Relaxed structures: In3TeSeS

In In3TeSeS, every Se atom was replaced by P or I. Each began in the structure of In3TeSeS, and the atoms and the lattice relaxed within its symmetry.

In3TeSeS (P3m1), relaxed in PBEsol (our DFT code):
{"group": "P3m1", "cell": {"a": 4.151, "c": 10.098}, "sites": [["In", "1a", 0, 0, 0.9901], ["In", "1b", "1/3", "2/3", 0.3192], ["In", "1c", "2/3", "1/3", 0.6906], ["S", "1b", "1/3", "2/3", 0.837], ["Se", "1c", "2/3", "1/3", 0.1613], ["Te", "1a", 0, 0, 0.5019]]}

In3TeSeS (P3m1), relaxed in rev-vdW-DF2 (VASP):
{"group": "P3m1", "cell": {"a": 4.189, "c": 10.382}, "sites": [["In", "1a", 0, 0, 0.9905], ["In", "1b", "1/3", "2/3", 0.3208], ["In", "1c", "2/3", "1/3", 0.6884], ["S", "1b", "1/3", "2/3", 0.8266], ["Se", "1c", "2/3", "1/3", 0.1715], ["Te", "1a", 0, 0, 0.5022]]}

In3TeSeS (P3m1), relaxed in r2SCAN (our DFT code):
{"group": "P3m1", "cell": {"a": 4.145, "c": 10.653}, "sites": [["In", "1a", 0, 0, 0.9912], ["In", "1b", "1/3", "2/3", 0.3244], ["In", "1c", "2/3", "1/3", 0.6836], ["S", "1b", "1/3", "2/3", 0.8131], ["Se", "1c", "2/3", "1/3", 0.1837], ["Te", "1a", 0, 0, 0.5039]]}

In3TeSeS (P3m1), relaxed in TM (VASP):
{"group": "P3m1", "cell": {"a": 4.166, "c": 10.047}, "sites": [["In", "1a", 0, 0, 0.9898], ["In", "1b", "1/3", "2/3", 0.3193], ["In", "1c", "2/3", "1/3", 0.6905], ["S", "1b", "1/3", "2/3", 0.8371], ["Se", "1c", "2/3", "1/3", 0.161], ["Te", "1a", 0, 0, 0.5024]]}

In3TePS (P3m1), relaxed in rev-vdW-DF2 (VASP):
{"group": "P3m1", "cell": {"a": 4.09, "c": 10.053}, "sites": [["In", "1a", 0, 0, 0.0108], ["In", "1b", "1/3", "2/3", 0.3011], ["In", "1c", "2/3", "1/3", 0.6896], ["P", "1c", "2/3", "1/3", 0.1593], ["S", "1b", "1/3", "2/3", 0.8422], ["Te", "1a", 0, 0, 0.4969]]}

In3TePS (P3m1), relaxed in r2SCAN (our DFT code):
{"group": "P3m1", "cell": {"a": 4.075, "c": 10.03}, "sites": [["In", "1a", 0, 0, 0.0121], ["In", "1b", "1/3", "2/3", 0.3011], ["In", "1c", "2/3", "1/3", 0.6892], ["P", "1c", "2/3", "1/3", 0.1587], ["S", "1b", "1/3", "2/3", 0.84], ["Te", "1a", 0, 0, 0.4988]]}

In3TePS (P3m1), relaxed in TM (VASP):
{"group": "P3m1", "cell": {"a": 4.038, "c": 9.934}, "sites": [["In", "1a", 0, 0, 0.012], ["In", "1b", "1/3", "2/3", 0.3007], ["In", "1c", "2/3", "1/3", 0.6898], ["P", "1c", "2/3", "1/3", 0.1576], ["S", "1b", "1/3", "2/3", 0.8423], ["Te", "1a", 0, 0, 0.4976]]}

In3TeIS (P3m1), relaxed in rev-vdW-DF2 (VASP):
{"group": "P3m1", "cell": {"a": 4.263, "c": 11.702}, "sites": [["I", "1c", "2/3", "1/3", 0.1541], ["In", "1a", 0, 0, 0.9561], ["In", "1b", "1/3", "2/3", 0.3508], ["In", "1c", "2/3", "1/3", 0.6876], ["S", "1b", "1/3", "2/3", 0.8105], ["Te", "1a", 0, 0, 0.5409]]}

In3TeIS (P3m1), relaxed in r2SCAN (our DFT code):
{"group": "P3m1", "cell": {"a": 4.248, "c": 11.943}, "sites": [["I", "1c", "2/3", "1/3", 0.1589], ["In", "1a", 0, 0, 0.9541], ["In", "1b", "1/3", "2/3", 0.3478], ["In", "1c", "2/3", "1/3", 0.6857], ["S", "1b", "1/3", "2/3", 0.8066], ["Te", "1a", 0, 0, 0.5469]]}

In3TeIS (P3m1), held on the lattice of In3TeSeS, relaxed in PBEsol (our DFT code):
{"group": "P3m1", "cell": {"a": 4.151, "c": 10.098}, "sites": [["I", "1c", "2/3", "1/3", 0.1512], ["In", "1a", 0, 0, 0.955], ["In", "1b", "1/3", "2/3", 0.3503], ["In", "1c", "2/3", "1/3", 0.693], ["S", "1b", "1/3", "2/3", 0.8316], ["Te", "1a", 0, 0, 0.519]]}

In3TeIS (P3m1), held on the lattice of In3TeSeS, relaxed in rev-vdW-DF2 (VASP):
{"group": "P3m1", "cell": {"a": 4.189, "c": 10.382}, "sites": [["I", "1c", "2/3", "1/3", 0.1524], ["In", "1a", 0, 0, 0.9561], ["In", "1b", "1/3", "2/3", 0.3512], ["In", "1c", "2/3", "1/3", 0.691], ["S", "1b", "1/3", "2/3", 0.8293], ["Te", "1a", 0, 0, 0.5199]]}

In3TeIS (P3m1), held on the lattice of In3TeSeS, relaxed in r2SCAN (our DFT code):
{"group": "P3m1", "cell": {"a": 4.145, "c": 10.648}, "sites": [["I", "1c", "2/3", "1/3", 0.1531], ["In", "1a", 0, 0, 0.9569], ["In", "1b", "1/3", "2/3", 0.3528], ["In", "1c", "2/3", "1/3", 0.6896], ["S", "1b", "1/3", "2/3", 0.8268], ["Te", "1a", 0, 0, 0.5208]]}

In3TeIS (P3m1), held on the lattice of In3TeSeS, relaxed in TM (VASP):
{"group": "P3m1", "cell": {"a": 4.165, "c": 10.055}, "sites": [["I", "1c", "2/3", "1/3", 0.1479], ["In", "1a", 0, 0, 0.9515], ["In", "1b", "1/3", "2/3", 0.3511], ["In", "1c", "2/3", "1/3", 0.6946], ["S", "1b", "1/3", "2/3", 0.8323], ["Te", "1a", 0, 0, 0.5226]]}
